Relaxed structures: NaCaVO4

In NaCaVO4, one V atom in 4 was replaced by Ti, Zr or Mo. All runs used one cell of 28 atoms, in which the atoms and the lattice relaxed.

NaCaVO4 (Cmcm), relaxed in r2SCAN:
{"group": "Cmcm", "cell": {"a": 5.876, "b": 9.262, "c": 7.12}, "sites": [["Ca", "4a", 0, 0, 0], ["Na", "4c", 0, 0.3203, 0.25], ["O", "8f", 0, 0.2468, 0.5576], ["O", "8g", 0.2396, 0.4633, 0.75], ["V", "4c", 0, 0.3528, 0.75]]}

NaCaVO4 (Cmcm), relaxed in PBEsol:
{"group": "Cmcm", "cell": {"a": 5.849, "b": 9.253, "c": 7.107}, "sites": [["Ca", "4a", 0, 0, 0], ["Na", "4c", 0, 0.3204, 0.25], ["O", "8f", 0, 0.2456, 0.5575], ["O", "8g", 0.241, 0.4625, 0.75], ["V", "4c", 0, 0.352, 0.75]]}

Ti substituting for V in NaCaVO4 (Cmcm), 1 in 4, spin-polarized, relaxed in r2SCAN:
{"group": "Imm2", "cell": {"a": 5.877, "b": 14.291, "c": 9.329}, "sites": [["Ca", "4d", 0, 0.1237, 0.0006], ["Ca", "4d", 0, 0.3742, 0.999], ["Na", "2a", 0, 0, 0.6754], ["Na", "2b", 0, 0.5, 0.6828], ["Na", "4d", 0, 0.2471, 0.3217], ["O", "4c", 0.2403, 0, 0.462], ["O", "4c", 0.2472, 0.5, 0.4704], ["O", "4d", 0, 0.0959, 0.2475], ["O", "4d", 0, 0.1513, 0.7504], ["O", "4d", 0, 0.3438, 0.7534], ["O", "4d", 0, 0.3962, 0.243], ["O", "8e", 0.238, 0.2504, 0.5361], ["Ti", "2b", 0, 0.5, 0.3568], ["V", "2a", 0, 0, 0.3522], ["V", "4d", 0, 0.249, 0.6462]]}

Ti substituting for V in NaCaVO4 (Cmcm), 1 in 4, spin-polarized, relaxed in PBEsol:
{"group": "Imm2", "cell": {"a": 5.848, "b": 14.267, "c": 9.317}, "sites": [["Ca", "4d", 0, 0.1256, 0.9999], ["Ca", "4d", 0, 0.3766, 0.9996], ["Na", "2a", 0, 0, 0.3174], ["Na", "2b", 0, 0.5, 0.3247], ["Na", "4d", 0, 0.2525, 0.6786], ["O", "4c", 0.2417, 0.5, 0.5389], ["O", "4c", 0.2486, 0, 0.5301], ["O", "4d", 0, 0.1033, 0.7579], ["O", "4d", 0, 0.1562, 0.245], ["O", "4d", 0, 0.3487, 0.2488], ["O", "4d", 0, 0.404, 0.7539], ["O", "8e", 0.2395, 0.2493, 0.4631], ["Ti", "2a", 0, 0, 0.6447], ["V", "2b", 0, 0.5, 0.6486], ["V", "4d", 0, 0.2507, 0.3532]]}

Zr substituting for V in NaCaVO4 (Cmcm), 1 in 4, spin-polarized, relaxed in r2SCAN:
{"group": "Imm2", "cell": {"a": 5.931, "b": 14.297, "c": 9.444}, "sites": [["Ca", "4d", 0, 0.1236, 0.005], ["Ca", "4d", 0, 0.3726, 0.9945], ["Na", "2a", 0, 0, 0.6669], ["Na", "2b", 0, 0.5, 0.686], ["Na", "4d", 0, 0.2445, 0.3251], ["O", "4c", 0.2398, 0, 0.4608], ["O", "4c", 0.244, 0, 0.9808], ["O", "4d", 0, 0.0958, 0.2497], ["O", "4d", 0, 0.149, 0.7506], ["O", "4d", 0, 0.3417, 0.7523], ["O", "4d", 0, 0.3878, 0.2333], ["O", "8e", 0.2343, 0.2499, 0.536], ["V", "2a", 0, 0, 0.3527], ["V", "4d", 0, 0.2471, 0.6461], ["Zr", "2b", 0, 0.5, 0.3537]]}

Zr substituting for V in NaCaVO4 (Cmcm), 1 in 4, spin-polarized, relaxed in PBEsol:
{"group": "Imm2", "cell": {"a": 5.902, "b": 14.273, "c": 9.429}, "sites": [["Ca", "4d", 0, 0.1235, 0.0045], ["Ca", "4d", 0, 0.3729, 0.9958], ["Na", "2a", 0, 0, 0.6665], ["Na", "2b", 0, 0.5, 0.6865], ["Na", "4d", 0, 0.2451, 0.3244], ["O", "4c", 0.2413, 0, 0.4596], ["O", "4c", 0.2421, 0, 0.9804], ["O", "4d", 0, 0.0959, 0.2481], ["O", "4d", 0, 0.1489, 0.7514], ["O", "4d", 0, 0.3416, 0.7539], ["O", "4d", 0, 0.3887, 0.2326], ["O", "8e", 0.2358, 0.2501, 0.5369], ["V", "2a", 0, 0, 0.3516], ["V", "4d", 0, 0.2473, 0.6467], ["Zr", "2b", 0, 0.5, 0.3532]]}

Mo substituting for V in NaCaVO4 (Cmcm), 1 in 4, spin-polarized, relaxed in r2SCAN:
{"group": "Imm2", "cell": {"a": 5.937, "b": 14.329, "c": 9.264}, "sites": [["Ca", "4d", 0, 0.1252, 0.0016], ["Ca", "4d", 0, 0.3735, 0.9971], ["Mo", "2b", 0, 0.5, 0.3442], ["Na", "2a", 0, 0, 0.6808], ["Na", "2b", 0, 0.5, 0.6765], ["Na", "4d", 0, 0.2447, 0.3229], ["O", "4c", 0.2388, 0, 0.4668], ["O", "4c", 0.2468, 0, 0.9637], ["O", "4d", 0, 0.0951, 0.2496], ["O", "4d", 0, 0.1541, 0.7531], ["O", "4d", 0, 0.3462, 0.7512], ["O", "4d", 0, 0.3924, 0.2458], ["O", "8e", 0.2376, 0.2498, 0.5363], ["V", "2a", 0, 0, 0.3563], ["V", "4d", 0, 0.2497, 0.6467]]}

Mo substituting for V in NaCaVO4 (Cmcm), 1 in 4, spin-polarized, relaxed in PBEsol:
{"group": "Imm2", "cell": {"a": 5.906, "b": 14.266, "c": 9.284}, "sites": [["Ca", "4d", 0, 0.1268, 0.002], ["Ca", "4d", 0, 0.3736, 0.9959], ["Mo", "2b", 0, 0.5, 0.3472], ["Na", "2a", 0, 0, 0.6754], ["Na", "2b", 0, 0.5, 0.6821], ["Na", "4d", 0, 0.245, 0.3235], ["O", "4c", 0.2409, 0, 0.4637], ["O", "4c", 0.2486, 0, 0.9656], ["O", "4d", 0, 0.0954, 0.2463], ["O", "4d", 0, 0.1526, 0.7549], ["O", "4d", 0, 0.3456, 0.7528], ["O", "4d", 0, 0.3946, 0.2442], ["O", "8e", 0.2395, 0.2493, 0.5371], ["V", "2a", 0, 0, 0.3534], ["V", "4d", 0, 0.2487, 0.6479]]}
